Relaxed structures: HfRu

Films of HfRu with (110) faces were cut to different thicknesses. Each has the bulk's composition, and bare surfaces. The in-plane lattice was held at the bulk's, and all atoms relaxed.

The (110) surface of HfRu (Pm-3m), 11.4 Å film, relaxed in PBEsol (VASP):
10
Lattice="3.2028 0 0 0 4.5295 0 0 0 22.08" pbc="T T F"
Hf 1.601 0 6.497
Ru 0 2.265 6.67
Ru 0 0 8.778
Hf 1.601 2.265 8.756
Hf 1.601 0 11.04
Ru 0 2.265 11.04
Ru 0 0 13.302
Hf 1.601 2.265 13.324
Ru 0 2.265 15.41
Hf 1.601 0 15.583
